Nb2Hf2S7Te (Pm)

Nb2Hf2S7Te was modelled from W2Re2S7Te (Pm; itself made from WS2 by substitution) by replacing W by Nb, then replacing Re by Hf.

How was it computed?
The geometry is from r2SCAN+D3(BJ) (our DFT code, 500 eV cutoff) under symmetry constraints. Values from the hybrid HSE06+D3(BJ) (our DFT code) follow a separate relaxation.

Computing times, on virtual CPUs of a shared AMD EPYC server
Method | k-points | One run
r2SCAN+D3(BJ) (our DFT code) | 5×9×2 | 2.1 min on 1 CPU
r2SCAN (VASP) | 5×9×2 | not given
TASK (VASP) | 5×9×2 | not given
HSE06+D3(BJ) (our DFT code) | 5×9×2 | 1.8 min on 4 CPUs
One run is the wall time to compute the 12-atom cell from scratch, at fixed geometry with those k-points, plus any analysis of its bands, orbitals and charges, which differs between methods.

The formation energy's elemental references include the S8 molecule. HSE06+D3(BJ) (our DFT code): In tests on layered crystals, this functional made a layer's own lattice about 1% too small, and put the layers about 3% too close. HSE06+D3(BJ) tends to make a metal's bands too wide and its moments too large, so a GGA is often nearer to measurement. The density of states is a broadened average over interpolated bands, and can be 20% or more from the value at the Fermi level itself.

What does the calculation predict?
Property | Method and value
Formation energy (eV/atom) | r2SCAN+D3(BJ) gives −1.316, HSE06+D3(BJ) gives −1.297
Volume per atom (Å³) | r2SCAN+D3(BJ) gives 21.85, HSE06+D3(BJ) gives 20.52
Bulk modulus (GPa) | r2SCAN+D3(BJ) gives 43
Density of states within 0.4 eV of E_F (states/eV per atom) | r2SCAN+D3(BJ) gives 0.57, HSE06+D3(BJ) gives 0.41

It has no band gap in r2SCAN+D3(BJ), and the states at the Fermi level are mainly Nb d, Hf d and S p. It has none in HSE06+D3(BJ) either. The hybrid HSEsol in the program VASP has no result, as it failed a test of convergence. The hybrid HSE06+D3(BJ) in the program VASP has no result, as it failed a test of convergence.

What is known of its stability?
At 0 K, rVV10 in our DFT code finds no imaginary vibration at the zone centre.

Where are the atoms?
data_Nb2Hf2S7Te
_symmetry_space_group_name_H-M 'Pm'
_symmetry_Int_Tables_number 6
_cell_length_a 6.012
_cell_length_b 3.463
_cell_length_c 12.594
_cell_angle_alpha 90
_cell_angle_beta 90.71
_cell_angle_gamma 90
loop_
_atom_site_label
_atom_site_fract_x
_atom_site_fract_y
_atom_site_fract_z
S1 0.3373 0 0.6087
S2 0.1617 0.5 0.1353
S3 0.3319 0 0.8584
S4 0.1655 0.5 0.3823
S5 0.8238 0.5 0.621
S6 0.6789 0 0.1383
S7 0.6834 0 0.3808
Te1 0.8229 0.5 0.8906
Nb1 0.8355 0.5 0.2603
Nb2 0.6523 0 0.7342
Hf1 0.3355 0 0.2589
Hf2 0.1713 0.5 0.7313